Relaxed structures: WSi2C3

Films of WSi2C3 with (100) faces were cut to different thicknesses. Each has the bulk's composition, and bare surfaces. Indices refer to the conventional cell of the ordered crystal (Imm2). The in-plane lattice was held at the bulk's, and all atoms relaxed.

WSi2C3 (Imm2), relaxed in r2SCAN:
{"group": "Imm2", "cell": {"a": 3.034, "b": 9.607, "c": 4.612}, "sites": [["C", "2b", 0, 0.5, 0.0399], ["C", "4d", 0, 0.1814, 0.9908], ["Si", "4d", 0, 0.3332, 0.2541], ["W", "2a", 0, 0, 0.2203]]}

WSi2C3 (Imm2), relaxed in PBEsol:
{"group": "Imm2", "cell": {"a": 3.04, "b": 9.557, "c": 4.611}, "sites": [["C", "2b", 0, 0.5, 0.0357], ["C", "4d", 0, 0.18, 0.9908], ["Si", "4d", 0, 0.3329, 0.2538], ["W", "2a", 0, 0, 0.2251]]}

WSi2C3 (Imm2), relaxed in r2SCAN+SOC:
{"group": "Imm2", "cell": {"a": 3.038, "b": 9.605, "c": 4.608}, "sites": [["C", "2b", 0, 0.5, 0.9606], ["C", "4d", 0, 0.1813, 0.0094], ["Si", "4d", 0, 0.3331, 0.7457], ["W", "2a", 0, 0, 0.7792]]}

The (100) surface of WSi2C3 (Imm2), 4.6 Å film, relaxed in r2SCAN:
18
Lattice="9.6064 0 0 0 4.6126 0 0 0 16.0402" pbc="T T F"
C 0 2.524 6.394
C 3.212 2.332 6.533
C 6.394 2.332 6.533
W 4.803 3.369 6.628
Si 1.61 3.211 6.819
Si 7.996 3.211 6.819
C 1.672 0.065 8.02
C 7.935 0.065 8.02
C 4.803 0.225 8.02
Si 3.184 1.177 8.02
Si 6.423 1.177 8.02
W 0 1.387 8.02
Si 1.61 3.211 9.221
Si 7.996 3.211 9.221
W 4.803 3.369 9.412
C 3.212 2.332 9.507
C 6.394 2.332 9.507
C 0 2.524 9.646

The (100) surface of WSi2C3 (Imm2), 4.6 Å film, relaxed in PBEsol:
18
Lattice="9.5563 0 0 0 4.6107 0 0 0 16.0402" pbc="T T F"
C 0 2.507 6.394
C 3.196 2.327 6.529
C 6.36 2.327 6.529
W 4.778 3.376 6.635
Si 1.602 3.217 6.809
Si 7.955 3.217 6.809
C 1.654 0.07 8.02
C 7.903 0.07 8.02
C 4.778 0.228 8.02
Si 3.167 1.182 8.02
Si 6.389 1.182 8.02
W 0 1.363 8.02
Si 1.602 3.217 9.232
Si 7.955 3.217 9.232
W 4.778 3.376 9.405
C 3.196 2.327 9.511
C 6.36 2.327 9.511
C 0 2.507 9.646

The (100) surface of WSi2C3 (Imm2), 6.1 Å film, relaxed in r2SCAN:
24
Lattice="9.6064 0 0 0 4.6126 0 0 0 17.5603" pbc="T T F"
C 3.135 2.36 6.488
C 6.472 2.36 6.488
C 0 2.399 6.571
W 4.803 3.337 6.623
Si 1.579 3.224 6.745
Si 8.027 3.224 6.745
C 4.803 0.263 7.905
Si 3.177 1.228 7.931
Si 6.429 1.228 7.931
C 1.697 0.003 7.991
C 7.91 0.003 7.991
W 0 1.13 8.179
W 4.803 3.436 9.381
C 3.106 2.309 9.57
C 6.5 2.309 9.57
Si 1.626 3.534 9.63
Si 7.98 3.534 9.63
C 0 2.569 9.655
Si 3.224 0.918 10.815
Si 6.382 0.918 10.815
W 0 1.03 10.938
C 4.803 0.092 10.989
C 1.668 0.053 11.073
C 7.938 0.053 11.073

The (100) surface of WSi2C3 (Imm2), 6.1 Å film, relaxed in PBEsol:
24
Lattice="9.5563 0 0 0 4.6107 0 0 0 17.5603" pbc="T T F"
C 3.128 2.354 6.478
C 6.428 2.354 6.478
C 0 2.383 6.557
W 4.778 3.345 6.618
Si 1.572 3.216 6.765
Si 7.984 3.216 6.765
C 4.778 0.259 7.909
Si 3.161 1.232 7.937
Si 6.395 1.232 7.937
C 1.682 0.008 7.996
C 7.875 0.008 7.996
W 0 1.14 8.176
W 4.778 3.446 9.384
C 3.096 2.313 9.565
C 6.46 2.313 9.565
Si 1.617 3.537 9.623
Si 7.94 3.537 9.623
C 0 2.564 9.652
Si 3.206 0.911 10.795
Si 6.351 0.911 10.795
W 0 1.04 10.942
C 4.778 0.078 11.004
C 1.65 0.049 11.083
C 7.907 0.049 11.083

The (100) surface of WSi2C3 (Imm2), 7.6 Å film, relaxed in r2SCAN:
30
Lattice="9.6064 0 0 0 4.6126 0 0 0 19.0804" pbc="T T F"
C 3.145 2.347 6.498
C 6.462 2.347 6.498
C 0 2.397 6.495
Si 1.598 3.223 6.692
Si 8.008 3.223 6.692
W 4.803 3.314 6.783
C 1.693 0.009 7.951
C 7.913 0.009 7.951
Si 3.196 1.219 7.956
Si 6.411 1.219 7.956
C 4.803 0.234 8.069
W 0 1.161 8.071
C 3.008 2.249 9.54
C 6.598 2.249 9.54
C 0 2.559 9.54
W 4.803 3.26 9.54
Si 1.623 3.545 9.54
Si 7.984 3.545 9.54
C 4.803 0.234 11.011
W 0 1.161 11.01
C 1.693 0.009 11.129
C 7.913 0.009 11.129
Si 3.196 1.219 11.125
Si 6.411 1.219 11.125
W 4.803 3.314 12.298
Si 1.598 3.223 12.389
Si 8.008 3.223 12.389
C 3.145 2.347 12.583
C 6.462 2.347 12.583
C 0 2.397 12.585

The (100) surface of WSi2C3 (Imm2), 7.6 Å film, relaxed in PBEsol:
30
Lattice="9.5563 0 0 0 4.6107 0 0 0 19.0804" pbc="T T F"
C 3.141 2.339 6.491
C 6.416 2.339 6.491
C 0 2.389 6.489
Si 1.594 3.213 6.718
Si 7.962 3.213 6.718
W 4.778 3.323 6.781
C 1.678 0.016 7.952
C 7.878 0.016 7.952
Si 3.182 1.217 7.961
Si 6.374 1.217 7.961
C 4.778 0.223 8.09
W 0 1.176 8.07
C 2.995 2.253 9.54
C 6.561 2.253 9.54
C 0 2.562 9.54
W 4.778 3.255 9.54
Si 1.615 3.55 9.54
Si 7.941 3.55 9.54
C 4.778 0.223 10.99
W 0 1.176 11.01
C 1.678 0.016 11.129
C 7.878 0.016 11.129
Si 3.182 1.217 11.119
Si 6.374 1.217 11.119
W 4.778 3.323 12.299
Si 1.594 3.213 12.362
Si 7.962 3.213 12.362
C 3.141 2.339 12.59
C 6.416 2.339 12.59
C 0 2.389 12.591

The (100) surface of WSi2C3 (Imm2), 9.1 Å film, relaxed in r2SCAN:
36
Lattice="9.6064 0 0 0 4.6126 0 0 0 20.6005" pbc="T T F"
C 3.118 2.348 6.452
C 6.489 2.348 6.452
C 0 2.397 6.554
Si 1.596 3.218 6.732
Si 8.01 3.218 6.732
W 4.803 3.288 6.778
Si 3.173 1.229 7.912
Si 6.434 1.229 7.912
C 1.676 0.005 7.974
C 7.93 0.005 7.974
C 4.803 0.296 7.972
W 0 1.179 8.112
W 4.803 3.294 9.341
C 3.047 2.265 9.521
C 6.559 2.265 9.521
Si 1.607 3.496 9.559
Si 7.999 3.496 9.559
C 0 2.475 9.66
C 4.803 0.169 10.941
Si 3.196 1.19 11.041
Si 6.41 1.19 11.041
C 1.756 4.572 11.08
C 7.85 4.572 11.08
W 0 0.988 11.26
W 4.803 3.485 12.489
C 3.127 2.311 12.627
C 6.48 2.311 12.627
C 0 2.603 12.629
Si 1.631 3.536 12.688
Si 7.976 3.536 12.688
W 0 0.982 13.823
Si 3.207 0.912 13.869
Si 6.399 0.912 13.869
C 4.803 0.091 14.046
C 1.685 0.042 14.148
C 7.921 0.042 14.148

The (100) surface of WSi2C3 (Imm2), 9.1 Å film, relaxed in PBEsol:
36
Lattice="9.5563 0 0 0 4.6107 0 0 0 20.6005" pbc="T T F"
C 3.112 2.34 6.451
C 6.444 2.34 6.451
C 0 2.38 6.558
Si 1.587 3.208 6.756
Si 7.969 3.208 6.756
W 4.778 3.292 6.774
Si 3.16 1.224 7.92
Si 6.397 1.224 7.92
C 1.666 0.01 7.977
C 7.891 0.01 7.977
C 4.778 0.282 7.987
W 0 1.181 8.137
W 4.778 3.3 9.37
C 3.032 2.272 9.518
C 6.524 2.272 9.518
Si 1.597 3.506 9.559
Si 7.959 3.506 9.559
C 0 2.481 9.676
C 4.778 0.176 10.925
Si 3.181 1.201 11.041
Si 6.375 1.201 11.041
C 1.746 4.577 11.083
C 7.811 4.577 11.083
W 0 0.995 11.231
W 4.778 3.487 12.463
C 3.113 2.315 12.623
C 6.444 2.315 12.623
C 0 2.587 12.613
Si 1.619 3.53 12.68
Si 7.938 3.53 12.68
Si 3.191 0.903 13.845
Si 6.365 0.903 13.845
W 0 0.987 13.826
C 4.778 0.075 14.042
C 1.666 0.035 14.15
C 7.89 0.035 14.15

The (100) surface of WSi2C3 (Imm2), 9.1 Å film, relaxed in r2SCAN+SOC:
36
Lattice="9.6051 0 0 0 4.6082 0 0 0 20.6005" pbc="T T F"
C 3.118 2.346 6.452
C 6.487 2.346 6.452
C 0 2.395 6.55
Si 1.594 3.215 6.731
Si 8.011 3.215 6.731
W 4.803 3.285 6.767
Si 3.173 1.227 7.913
Si 6.432 1.227 7.913
C 1.676 0.004 7.975
C 7.929 0.004 7.975
C 4.803 0.29 7.968
W 0 1.179 8.111
W 4.803 3.295 9.346
C 3.048 2.264 9.521
C 6.557 2.264 9.521
Si 1.607 3.494 9.558
Si 7.999 3.494 9.558
C 0 2.473 9.66
C 4.803 0.169 10.94
Si 3.196 1.19 11.042
Si 6.409 1.19 11.042
C 1.755 4.568 11.08
C 7.851 4.568 11.08
W 0 0.991 11.254
W 4.803 3.483 12.489
C 3.126 2.308 12.626
C 6.479 2.308 12.626
C 0 2.594 12.632
Si 1.629 3.531 12.688
Si 7.976 3.531 12.688
W 0 0.981 13.834
Si 3.208 0.911 13.869
Si 6.397 0.911 13.869
C 1.684 0.042 14.148
C 7.921 0.042 14.148
C 4.803 0.091 14.05
